Relaxed structures: WMo3Co4

The amount of Pt in WMo3Co4 was varied, by putting it in place of one Co atom (next to 6 Co, 3 Mo and 3 W) in cells of 32 and 8 atoms. In each cell the atoms and the lattice relaxed.

Pt substituting for Co (next to 6 Co, 3 Mo and 3 W) in WMo3Co4 (P-6m2), 6.25% Pt, spin-polarized, relaxed in PBE (VASP) (doubtful):
{"group": "P3m1", "cell": {"a": 5.419, "c": 16.926}, "sites": [["Co", "1a", 0, 0, 0.3776], ["Co", "1a", 0, 0, 0.6248], ["Co", "1a", 0, 0, 0.8722], ["Co", "3d", 0.0033, 0.5016, 0.1252], ["Co", "3d", 0.5001, 0.0002, 0.6247], ["Co", "3d", 0.5013, 0.0027, 0.3773], ["Co", "3d", 0.5014, 0.0027, 0.8726], ["Mo", "1c", "2/3", "1/3", 0.251], ["Mo", "1c", "2/3", "1/3", 0.5012], ["Mo", "1c", "2/3", "1/3", 0.7481], ["Mo", "3d", 0.1667, 0.3334, 0.5012], ["Mo", "3d", 0.1667, 0.3334, 0.7482], ["Mo", "3d", 0.1686, 0.3372, 0.2553], ["Pt", "1a", 0, 0, 0.1257], ["W", "1c", "2/3", "1/3", 0.9996], ["W", "3d", 0.1682, 0.3364, 0.9955]]}

Pt substituting for Co (next to 6 Co, 3 Mo and 3 W) in WMo3Co4 (P-6m2), 25% Pt, spin-polarized, relaxed in PBE (VASP):
8
Lattice="2.7373 0 0 -1.3686 2.3705 0 0 0 17.1408" pbc="T T T"
Pt 0 1.58 2.147
Mo 1.369 0.79 4.477
Co 0 1.58 6.542
Mo 1.369 0.79 8.628
Co 0 1.58 10.707
Mo 1.369 0.79 12.784
Co 0 1.58 14.887
W 1.369 0.79 16.961
